Relaxed structures: Mg3ZnO4

A uniaxial stress strained Mg3ZnO4 along [001]. Positive strain is tensile. The atoms and the rest of the lattice relaxed, so that the only stress is the imposed one.

Mg3ZnO4 (P4/mmm), -1.2% uniaxial strain along [001], relaxed in PBE (VASP):
{"group": "P4/mmm", "cell": {"a": 3.033, "c": 8.435}, "sites": [["Mg", "1b", 0, 0, 0.5], ["Mg", "2h", 0.5, 0.5, 0.2495], ["O", "1c", 0.5, 0.5, 0], ["O", "1d", 0.5, 0.5, 0.5], ["O", "2g", 0, 0, 0.2531], ["Zn", "1a", 0, 0, 0]]}

Mg3ZnO4 (P4/mmm), -2.4% uniaxial strain along [001], relaxed in PBE (VASP):
{"group": "P4/mmm", "cell": {"a": 3.045, "c": 8.333}, "sites": [["Mg", "1b", 0, 0, 0.5], ["Mg", "2h", 0.5, 0.5, 0.2493], ["O", "1c", 0.5, 0.5, 0], ["O", "1d", 0.5, 0.5, 0.5], ["O", "2g", 0, 0, 0.2529], ["Zn", "1a", 0, 0, 0]]}

Mg3ZnO4 (P4/mmm), -3.6% uniaxial strain along [001], relaxed in PBE (VASP):
{"group": "P4/mmm", "cell": {"a": 3.057, "c": 8.23}, "sites": [["Mg", "1b", 0, 0, 0.5], ["Mg", "2h", 0.5, 0.5, 0.2491], ["O", "1c", 0.5, 0.5, 0], ["O", "1d", 0.5, 0.5, 0.5], ["O", "2g", 0, 0, 0.2527], ["Zn", "1a", 0, 0, 0]]}

Mg3ZnO4 (P4/mmm), -3.6% uniaxial strain along [001], other dimensions held, relaxed in PBE (VASP):
{"group": "P4/mmm", "cell": {"a": 3.022, "c": 8.23}, "sites": [["Mg", "1b", 0, 0, 0.5], ["Mg", "2h", 0.5, 0.5, 0.2494], ["O", "1c", 0.5, 0.5, 0], ["O", "1d", 0.5, 0.5, 0.5], ["O", "2g", 0, 0, 0.253], ["Zn", "1a", 0, 0, 0]]}
